Relaxed structures: PtAu5Cu6

One point defect at a time was put into PtAu5Cu6: Cu vacancy (next to 6 Au, 4 Cu and 2 Pt); Cu vacancy (next to 7 Au, 4 Cu and 1 Pt). The perfect cell has 36 atoms. Its lattice was held, and the atoms relaxed.

PtAu5Cu6 (Immm), relaxed in PBEsol:
{"group": "Immm", "cell": {"a": 3.953, "b": 7.222, "c": 11.79}, "sites": [["Au", "2d", 0, 0.5, 0], ["Au", "4i", 0, 0, 0.3334], ["Au", "4j", 0, 0.5, 0.3337], ["Cu", "4h", 0, 0.2538, 0.5], ["Cu", "8l", 0, 0.248, 0.1647], ["Pt", "2a", 0, 0, 0]]}

A neutral Cu vacancy (next to 6 Au, 4 Cu and 2 Pt) in PtAu5Cu6 (Immm), 36-atom cell, relaxed in r2SCAN:
{"group": "Imm2", "cell": {"a": 11.884, "b": 11.952, "c": 7.258}, "sites": [["Au", "2b", 0, 0.5, 0.4983], ["Au", "4c", 0.1601, 0, 0.0117], ["Au", "4c", 0.1633, 0, 0.4923], ["Au", "4d", 0, 0.166, 0.4964], ["Au", "8e", 0.1674, 0.3342, 0.999], ["Au", "8e", 0.1676, 0.3341, 0.5007], ["Cu", "2a", 0, 0, 0.7543], ["Cu", "4c", 0.1645, 0.5, 0.7519], ["Cu", "4c", 0.1678, 0.5, 0.2485], ["Cu", "4d", 0, 0.3331, 0.2457], ["Cu", "4d", 0, 0.3337, 0.7542], ["Cu", "8e", 0.1633, 0.1641, 0.7522], ["Cu", "8e", 0.1638, 0.1692, 0.2475], ["Pt", "2b", 0, 0.5, 0.0022], ["Pt", "4d", 0, 0.168, 0.9998]]}

A neutral Cu vacancy (next to 6 Au, 4 Cu and 2 Pt) in PtAu5Cu6 (Immm), 36-atom cell, relaxed in PBEsol:
{"group": "Imm2", "cell": {"a": 11.79, "b": 11.858, "c": 7.222}, "sites": [["Au", "2a", 0, 0, 0.4979], ["Au", "4c", 0.1604, 0.5, 0.012], ["Au", "4c", 0.1631, 0.5, 0.4914], ["Au", "4d", 0, 0.334, 0.4959], ["Au", "8e", 0.1673, 0.1658, 0.999], ["Au", "8e", 0.1675, 0.1659, 0.5008], ["Cu", "2b", 0, 0.5, 0.754], ["Cu", "4c", 0.1645, 0, 0.7517], ["Cu", "4c", 0.1687, 0, 0.2487], ["Cu", "4d", 0, 0.1666, 0.2461], ["Cu", "4d", 0, 0.1667, 0.7538], ["Cu", "8e", 0.1635, 0.3361, 0.752], ["Cu", "8e", 0.1645, 0.3305, 0.2478], ["Pt", "2a", 0, 0, 0.0025], ["Pt", "4d", 0, 0.3322, 0.0008]]}

A neutral Cu vacancy (next to 7 Au, 4 Cu and 1 Pt) in PtAu5Cu6 (Immm), 36-atom cell, relaxed in r2SCAN:
35
Lattice="0 7.2577 0 5.9758 3.6288 5.942 5.9758 3.6288 -5.942" pbc="T T T"
Au 3.984 3.63 -3.961
Cu 5.984 5.425 -3.988
Au 3.984 7.26 -3.961
Cu 6 9.094 -3.996
Au 5.982 7.259 -1.984
Cu 7.99 9.06 -1.978
Au 5.979 10.885 -1.981
Cu 3.984 5.458 -1.928
Cu 7.953 5.46 -1.931
Cu 3.984 9.054 -1.948
Pt 0.004 0.005 0.001
Cu 1.988 1.781 -0.018
Au 0.001 3.623 0.002
Au 3.984 3.573 0.031
Cu 2.008 5.471 0.022
Cu 5.959 5.471 0.022
Pt 3.984 7.269 0
Pt 7.963 7.263 0.001
Cu 5.98 9.039 -0.018
Cu 9.96 9.041 -0.007
Au 7.966 10.88 0.002
Cu 9.96 12.735 -0.001
Cu 7.944 5.466 1.946
Au 2.021 3.585 1.982
Cu 3.984 5.46 1.95
Au 2.033 7.309 1.972
Au 5.934 7.309 1.972
Cu 7.96 9.054 1.954
Au 5.946 10.843 1.982
Au 3.984 7.303 3.939
Au 3.984 3.605 3.952
Cu 5.953 5.431 3.964
Au 7.965 7.256 3.961
Cu 5.991 9.089 4.011
Au 7.962 10.888 3.958

A neutral Cu vacancy (next to 7 Au, 4 Cu and 1 Pt) in PtAu5Cu6 (Immm), 36-atom cell, relaxed in PBEsol:
35
Lattice="0 7.2215 0 5.9288 3.6108 5.8948 5.9288 3.6108 -5.8948" pbc="T T T"
Cu 5.932 5.4 -3.951
Cu 5.956 9.047 -3.958
Au 3.953 3.612 -3.93
Au 3.953 7.223 -3.93
Au 5.935 7.223 -1.967
Cu 7.93 9.016 -1.969
Au 5.931 10.831 -1.965
Cu 3.953 5.43 -1.914
Cu 7.888 5.431 -1.918
Cu 3.953 9.011 -1.942
Pt 0.004 0.005 0.001
Cu 1.969 1.776 -0.019
Au 0.001 3.604 0.002
Au 3.953 3.553 0.03
Cu 1.995 5.441 0.024
Cu 5.91 5.441 0.024
Pt 3.953 7.24 0.003
Pt 7.901 7.227 0.001
Cu 5.936 8.997 -0.019
Cu 9.881 8.999 -0.012
Au 7.904 10.826 0.002
Cu 9.881 12.668 0.003
Cu 3.953 5.431 1.94
Cu 7.878 5.436 1.936
Cu 7.902 9.011 1.944
Au 2.005 3.562 1.965
Au 2.016 7.277 1.957
Au 5.889 7.277 1.957
Au 5.9 10.784 1.965
Au 3.953 3.58 3.92
Cu 5.904 5.405 3.925
Au 7.902 7.221 3.93
Au 3.953 7.271 3.908
Au 7.899 10.833 3.928
Cu 5.946 9.042 3.977
